Relaxed structures: CrRu5

One point defect at a time was put into CrRu5: Cr-on-Ru antisite (site 1 of 5); Ru vacancy (site 2 of 5). The perfect cell has 36 atoms. Its lattice was held, and the atoms relaxed.

CrRu5 (Cm), relaxed in r2SCAN:
{"group": "Cm", "cell": {"a": 9.639, "b": 2.689, "c": 6.282, "beta": 103.58}, "sites": [["Cr", "2a", 0.5, 0.5, 0.0001], ["Ru", "2a", 0.1087, 0.5, 0.7264], ["Ru", "2a", 0.1638, 0.5, 0.3264], ["Ru", "2a", 0.2789, 0, 0.0516], ["Ru", "2a", 0.3329, 0, 0.6674], ["Ru", "2a", 0.4437, 0.5, 0.3842]]}

CrRu5 (Cm), relaxed in r2SCAN+rVV10:
{"group": "Cm", "cell": {"a": 9.617, "b": 2.681, "c": 6.267, "beta": 103.61}, "sites": [["Cr", "2a", 0.5, 0.5, 0], ["Ru", "2a", 0.1087, 0.5, 0.7263], ["Ru", "2a", 0.1639, 0.5, 0.3264], ["Ru", "2a", 0.2789, 0, 0.0516], ["Ru", "2a", 0.3329, 0, 0.6674], ["Ru", "2a", 0.4437, 0.5, 0.3843]]}

A neutral Cr-on-Ru antisite (site 1 of 5) in CrRu5 (Cm), 36-atom cell, relaxed in r2SCAN:
36
Lattice="3.3357 4.0329 6.1114 3.3357 -4.0329 6.1114 9.6393 0 0.0136" pbc="T T T"
Ru 2.595 0 0.323
Ru 5.93 0 2.013
Ru 3.707 -1.344 2.35
Ru 3.707 1.344 2.35
Cr 8.502 0 2.389
Ru 11.856 -2.688 4.09
Ru 7.049 -1.33 4.074
Ru 11.856 0 4.091
Ru 7.049 1.33 4.074
Ru 11.856 2.688 4.09
Ru 4.784 -2.687 4.437
Ru 9.617 -1.334 4.443
Ru 4.801 0 4.432
Ru 9.617 1.334 4.443
Ru 4.784 2.687 4.437
Cr 8.157 -2.685 6.118
Cr 12.975 -1.343 6.128
Cr 8.148 0 6.119
Cr 12.975 1.343 6.128
Cr 8.157 2.685 6.118
Ru 5.942 -1.345 6.431
Ru 10.775 0 6.435
Ru 5.942 1.345 6.431
Ru 10.783 -2.696 6.453
Ru 10.783 2.696 6.453
Ru 14.042 -2.707 8.119
Ru 9.254 -1.348 8.108
Ru 4.426 0 8.108
Ru 9.254 1.348 8.108
Ru 14.042 2.707 8.119
Ru 11.855 -1.359 8.469
Ru 7.044 0 8.458
Ru 11.855 1.359 8.469
Ru 10.377 0 10.2
Ru 12.947 0 10.568
Cr 6.697 0 12.212

A neutral Cr-on-Ru antisite (site 1 of 5) in CrRu5 (Cm), 36-atom cell, relaxed in PBEsol:
36
Lattice="3.3209 4.0141 6.0834 3.3209 -4.0141 6.0834 9.6044 0 0.0093" pbc="T T T"
Ru 2.586 0 0.321
Ru 5.908 0 2.003
Ru 3.692 -1.337 2.339
Ru 3.692 1.337 2.339
Cr 8.474 0 2.37
Ru 11.812 -2.675 4.068
Ru 7.021 -1.324 4.054
Ru 11.811 0 4.069
Ru 7.021 1.324 4.054
Ru 11.812 2.675 4.068
Ru 4.768 -2.675 4.414
Ru 9.579 -1.328 4.417
Ru 4.782 0 4.41
Ru 9.579 1.328 4.417
Ru 4.768 2.675 4.414
Cr 8.124 -2.674 6.086
Cr 3.321 -1.338 6.084
Cr 8.118 0 6.086
Cr 3.321 1.338 6.084
Cr 8.124 2.674 6.086
Ru 10.737 -2.683 6.42
Ru 5.916 -1.339 6.401
Ru 10.729 0 6.404
Ru 5.916 1.339 6.401
Ru 10.737 2.683 6.42
Ru 13.991 -2.693 8.08
Ru 9.217 -1.341 8.071
Ru 4.408 0 8.072
Ru 9.217 1.341 8.071
Ru 13.991 2.693 8.08
Ru 11.808 -1.352 8.428
Ru 7.013 0 8.42
Ru 11.808 1.352 8.428
Ru 10.335 0 10.151
Ru 12.897 0 10.512
Cr 6.66 0 12.16

A neutral Cr-on-Ru antisite (site 1 of 5) in CrRu5 (Cm), 36-atom cell, relaxed in r2SCAN+rVV10:
36
Lattice="3.3269 4.0221 6.0948 3.3269 -4.0221 6.0948 9.6175 0 0.0117" pbc="T T T"
Ru 2.59 0 0.322
Ru 5.917 0 2.006
Ru 3.698 -1.34 2.343
Ru 3.698 1.34 2.343
Cr 8.483 0 2.38
Ru 11.828 -2.68 4.077
Ru 7.032 -1.326 4.062
Ru 11.828 0 4.078
Ru 7.032 1.326 4.062
Ru 11.828 2.68 4.077
Ru 4.772 -2.68 4.424
Ru 9.594 -1.33 4.429
Ru 4.789 0 4.419
Ru 9.594 1.33 4.429
Ru 4.772 2.68 4.424
Cr 8.138 -2.678 6.1
Cr 3.328 -1.339 6.098
Cr 8.129 0 6.101
Cr 3.328 1.339 6.098
Cr 8.138 2.678 6.1
Ru 10.757 -2.689 6.434
Ru 5.928 -1.342 6.413
Ru 10.749 0 6.417
Ru 5.928 1.342 6.413
Ru 10.757 2.689 6.434
Ru 14.009 -2.699 8.095
Ru 9.231 -1.344 8.085
Ru 4.415 0 8.086
Ru 9.231 1.344 8.085
Ru 14.009 2.699 8.095
Ru 11.826 -1.355 8.445
Ru 7.026 0 8.435
Ru 11.826 1.355 8.445
Ru 10.351 0 10.171
Ru 12.915 0 10.537
Cr 6.678 0 12.18

A neutral Ru vacancy (site 2 of 5) in CrRu5 (Cm), 36-atom cell, relaxed in r2SCAN:
35
Lattice="3.3357 4.0329 6.1114 3.3357 -4.0329 6.1114 9.6393 0 0.0136" pbc="T T T"
Ru 2.631 0 0.32
Ru 8.528 0 2.319
Ru 3.737 -1.32 2.361
Ru 3.737 1.32 2.361
Ru 2.226 -2.679 4.078
Ru 7.033 -1.329 4.081
Ru 11.859 0 4.088
Ru 7.033 1.329 4.081
Ru 2.226 2.679 4.078
Ru 4.799 -2.68 4.437
Ru 9.615 -1.337 4.449
Ru 4.765 0 4.449
Ru 9.615 1.337 4.449
Ru 4.799 2.68 4.437
Cr 8.136 -2.574 6.084
Cr 12.942 -1.337 6.136
Cr 8.124 0 6.143
Cr 12.942 1.337 6.136
Cr 8.136 2.574 6.084
Ru 10.799 -2.7 6.446
Ru 5.937 -1.338 6.433
Ru 10.77 0 6.429
Ru 5.937 1.338 6.433
Ru 10.799 2.7 6.446
Ru 4.439 -2.692 8.108
Ru 9.245 -1.337 8.104
Ru 14.059 0 8.139
Ru 9.245 1.337 8.104
Ru 4.439 2.692 8.108
Ru 11.857 -1.355 8.476
Ru 7.025 0 8.469
Ru 11.857 1.355 8.476
Ru 10.377 0 10.2
Ru 12.928 0 10.595
Cr 6.712 0 12.207

A neutral Ru vacancy (site 2 of 5) in CrRu5 (Cm), 36-atom cell, relaxed in PBEsol:
35
Lattice="3.3209 4.0141 6.0834 3.3209 -4.0141 6.0834 9.6044 0 0.0093" pbc="T T T"
Ru 2.616 0 0.32
Ru 8.491 0 2.31
Ru 3.72 -1.315 2.351
Ru 3.72 1.315 2.351
Ru 11.819 -2.667 4.071
Ru 7.009 -1.327 4.064
Ru 11.815 0 4.066
Ru 7.009 1.327 4.064
Ru 11.819 2.667 4.071
Ru 4.779 -2.668 4.414
Ru 9.578 -1.331 4.423
Ru 4.752 0 4.423
Ru 9.578 1.331 4.423
Ru 4.779 2.668 4.414
Cr 8.107 -2.589 6.061
Cr 12.899 -1.333 6.097
Cr 8.098 0 6.103
Cr 12.899 1.333 6.097
Cr 8.107 2.589 6.061
Ru 10.745 -2.69 6.416
Ru 5.913 -1.333 6.404
Ru 10.725 0 6.398
Ru 5.913 1.333 6.404
Ru 10.745 2.69 6.416
Ru 4.417 -2.68 8.072
Ru 9.21 -1.332 8.067
Ru 14.006 0 8.096
Ru 9.21 1.332 8.067
Ru 4.417 2.68 8.072
Ru 11.81 -1.348 8.432
Ru 6.998 0 8.43
Ru 11.81 1.348 8.432
Ru 10.336 0 10.152
Ru 12.884 0 10.531
Cr 6.678 0 12.149

A neutral Ru vacancy (site 2 of 5) in CrRu5 (Cm), 36-atom cell, relaxed in r2SCAN+rVV10:
35
Lattice="3.3269 4.0221 6.0948 3.3269 -4.0221 6.0948 9.6175 0 0.0117" pbc="T T T"
Ru 2.624 0 0.319
Ru 8.505 0 2.313
Ru 3.73 -1.315 2.354
Ru 3.73 1.315 2.354
Ru 2.22 -2.672 4.068
Ru 7.016 -1.326 4.067
Ru 11.83 0 4.075
Ru 7.016 1.326 4.067
Ru 2.22 2.672 4.068
Ru 4.787 -2.673 4.424
Ru 9.592 -1.333 4.435
Ru 4.755 0 4.434
Ru 9.592 1.333 4.435
Ru 4.787 2.673 4.424
Cr 8.118 -2.576 6.07
Cr 12.913 -1.334 6.116
Cr 8.106 0 6.123
Cr 12.913 1.334 6.116
Cr 8.118 2.576 6.07
Ru 10.767 -2.695 6.43
Ru 5.924 -1.335 6.415
Ru 10.744 0 6.411
Ru 5.924 1.335 6.415
Ru 10.767 2.695 6.43
Ru 4.427 -2.685 8.086
Ru 9.224 -1.336 8.082
Ru 14.027 0 8.114
Ru 9.224 1.336 8.082
Ru 4.427 2.685 8.086
Ru 7.009 0 8.446
Ru 11.829 -1.35 8.451
Ru 11.829 1.35 8.451
Ru 10.352 0 10.171
Ru 12.898 0 10.561
Cr 6.694 0 12.173
